Relaxed structures: InAlPAs

Biaxial strain was applied to InAlPAs in the (0001) plane. Positive strain is tensile. Indices refer to the conventional cell of the ordered crystal (R3m). The atoms and the rest of the lattice relaxed, so that the only stress is the imposed one.

InAlPAs (R3m), -0.5% biaxial strain in the (0001) plane, relaxed in PBEsol (VASP):
{"group": "R3m", "cell": {"a": 4.054, "c": 20.155}, "sites": [["Al", "3a", 0, 0, 0.0025], ["As", "3a", 0, 0, 0.8813], ["In", "3a", 0, 0, 0.4963], ["P", "3a", 0, 0, 0.3699]]}

InAlPAs (R3m), -1.5% biaxial strain in the (0001) plane, relaxed in PBEsol (VASP):
{"group": "R3m", "cell": {"a": 4.014, "c": 20.276}, "sites": [["Al", "3a", 0, 0, 0.9978], ["As", "3a", 0, 0, 0.1182], ["In", "3a", 0, 0, 0.5043], ["P", "3a", 0, 0, 0.6297]]}

InAlPAs (R3m), -1.5% biaxial strain in the (0001) plane, other dimensions held, relaxed in PBEsol (VASP):
{"group": "R3m", "cell": {"a": 4.014, "c": 20.096}, "sites": [["Al", "3a", 0, 0, 0.9975], ["As", "3a", 0, 0, 0.1184], ["In", "3a", 0, 0, 0.5041], ["P", "3a", 0, 0, 0.63]]}
